Crystal record: SnTi2S6 (P-3m1)

This crystal was built from SnPt2S6 (P-3m1; itself made from PtS2 by substitution) by replacing Pt by Ti.

PBE+D3(BJ): plane-wave DFT (our DFT code), gave the structure
HSE06: hybrid DFT (VASP), at the PBE+D3(BJ) geometry
LDA: all-electron DFT (FLEUR), at the PBE+D3(BJ) geometry

Computing times, on virtual CPUs of a shared Intel Xeon (Granite Rapids) server
Method | k-points | One run
PBE+D3(BJ) (our DFT code) | 10×10×2 | 43 s on 1 CPU
LDA (FLEUR) | 10×10×2 | not given
HSE06 (VASP) | 6×6×1 | not given
One run is the wall time to compute the 9-atom cell from scratch, at fixed geometry with those k-points, plus any analysis of its bands, orbitals and charges, which differs between methods.

The HSE06 k-mesh misses a band edge, which was reached by a step of 0.08 eV along the PBE+D3(BJ) bands. The formation energy's elemental references include the S8 molecule.

data_SnTi2S6
_symmetry_space_group_name_H-M 'P-3m1'
_symmetry_Int_Tables_number 164
_cell_length_a 3.481
_cell_length_b 3.481
_cell_length_c 16.921
_cell_angle_alpha 90
_cell_angle_beta 90
_cell_angle_gamma 120
loop_
_atom_site_label
_atom_site_fract_x
_atom_site_fract_y
_atom_site_fract_z
S1 0.3333 0.6667 0.0799
S2 0.3333 0.6667 0.4088
S3 0.6667 0.3333 0.2428
Sn1 0 0 0.5
Ti1 0 0 0.1614

Ti has 6 S at 2.44 Å; Sn has 6 S at 2.53 Å.

At 0 K, PBE+D3(BJ) finds no imaginary vibration at the zone centre.

Band gap (eV): PBE+D3(BJ) gives 0.10, HSE06 gives 0.81, LDA gives 0.00
Formation energy (eV/atom): PBE+D3(BJ) gives −1.098
Volume per atom (Å³): PBE+D3(BJ) gives 19.72
Bulk modulus (GPa): PBE+D3(BJ) gives 41
Shear modulus (GPa): PBE+D3(BJ) gives 28
Highest TO phonon at Γ (cm⁻¹): PBE+D3(BJ) gives 382